Relaxed structures: AlTaN2O

One point defect at a time was put into AlTaN2O: N vacancy (next to 1 Al and 2 Ta); Al vacancy; O interstitial. The perfect cell has 40 atoms. Its lattice was held, and the atoms relaxed.

A neutral N vacancy (next to 1 Al and 2 Ta) in AlTaN2O (Cc), 40-atom cell, spin-polarized, relaxed in PBE:
39
Lattice="-0.0469 6.1046 5.454 -0.0469 -6.1046 5.454 9.9541 0 -0.0878" pbc="T T T"
O -0.005 1.04 1.225
Ta 8.118 0.874 1.285
Al 1.757 0.85 1.467
N 7.209 -2.403 3.21
N 7.596 0.732 3.209
N 2.707 -2.276 3.338
N 2.201 0.722 3.276
O 4.981 1.903 3.946
O 4.979 -4.249 3.98
O 0.007 -1.166 3.992
Al 6.723 -3.945 4.148
Ta 8.115 -0.953 4.069
Al 6.733 2.203 4.101
Ta 3.147 -3.999 4.181
Al 1.736 -0.848 4.186
Ta 3.153 2.117 4.175
N 7.215 2.361 5.912
N 7.152 -3.762 5.976
N 7.62 -0.76 5.975
N 2.201 -0.689 5.996
N 2.242 5.411 6.01
N 2.616 -3.801 6.065
N 2.684 2.306 6.078
O 4.955 -1.886 6.691
O -0.005 1.16 6.721
O 5.022 4.27 6.661
Ta 8.117 0.935 6.831
Al 6.699 -2.174 6.893
Ta 3.122 -2.094 6.904
Al 1.73 0.87 6.919
Al 6.754 3.918 6.851
Ta 3.188 4.019 6.906
N 7.103 -2.275 8.726
N 2.142 0.71 8.739
N 7.604 0.733 8.717
N 2.596 -2.279 8.792
O -0.08 -1.168 9.646
Ta 8.056 -0.9 9.682
Al 1.683 -0.849 9.671

A neutral Al vacancy in AlTaN2O (Cc), 40-atom cell, spin-polarized, relaxed in PBE:
39
Lattice="-0.0469 6.1046 5.454 -0.0469 -6.1046 5.454 9.9541 0 -0.0878" pbc="T T T"
Ta 8.098 1.052 1.366
N 7.12 -2.248 3.215
N 7.747 0.851 3.324
N 2.598 3.67 3.347
N 2.616 -2.41 3.367
N 2.342 0.524 3.542
O 5.014 -4.262 3.776
O 9.898 -1.256 3.881
O 5.054 1.875 3.97
Al 6.697 -3.839 4.073
Ta 8.103 -0.885 4.126
Ta 3.201 -4.099 4.179
Al 1.659 -1.048 4.226
Ta 3.221 2.052 4.224
Al 6.774 2.257 4.153
N 7.038 -3.633 5.914
N 2.974 -3.844 6.039
N 2.094 -0.818 6.018
N 7.628 -0.691 6.027
N 7.21 2.43 5.962
N 2.077 5.119 5.956
N 7.606 5.41 5.996
N 2.758 2.21 6.145
O 9.739 -4.699 6.399
O 0.033 1.214 6.708
O 4.961 4.311 6.665
O 4.936 -1.674 6.817
Ta 8.152 1.019 6.843
Ta 3.15 -2.18 6.911
Al 6.646 -2.067 6.892
Al 1.741 0.782 6.928
Al 6.699 3.988 6.852
Ta 3.172 3.931 6.968
N 7.119 -2.272 8.684
N 2.176 0.582 8.732
N 7.664 0.857 8.732
O -0.082 -1.243 9.412
Al 1.639 -0.947 9.59
Ta 8.077 -0.879 9.573

A neutral O interstitial in AlTaN2O (Cc), 40-atom cell, relaxed in PBE:
41
Lattice="-0.0469 6.1046 5.454 -0.0469 -6.1046 5.454 9.9541 0 -0.0878" pbc="T T T"
O 9.847 1.163 1.179
Ta 8.013 0.953 1.38
Al 1.595 0.786 1.512
N 7.199 -2.361 3.209
N 2.169 0.708 3.282
N 7.588 0.737 3.28
N 2.684 -2.295 3.357
O 0.01 -1.174 3.979
O 4.961 1.876 3.975
Al 6.668 -3.92 4.093
Ta 8.129 -0.961 4.109
Al 6.701 2.185 4.147
Ta 3.179 -4.011 4.167
Al 1.737 -0.863 4.211
Ta 3.134 2.104 4.178
N 7.007 -3.75 5.934
N 7.667 -0.779 6.006
N 2.211 -0.706 6.011
N 7.165 2.332 5.95
N 7.566 5.333 5.998
N 2.153 5.401 6.019
N 2.28 -3.783 6.057
N 2.633 2.301 6.066
O 3.831 -3.916 6.153
O -0.01 1.17 6.734
O 4.941 4.234 6.666
O 4.99 -1.572 6.843
Al 6.657 -2.156 6.875
Ta 3.19 -2.082 6.91
Al 1.722 0.855 6.927
Ta 8.112 0.936 6.852
Al 6.671 3.887 6.863
Ta 3.119 4.006 6.912
N 7.164 -2.38 8.669
N 2.172 0.702 8.738
N 7.613 0.746 8.744
N 2.65 -2.28 8.788
O 4.927 1.886 9.126
O -0.04 -1.191 9.471
Ta 8.078 -0.969 9.578
Al 1.688 -0.86 9.65
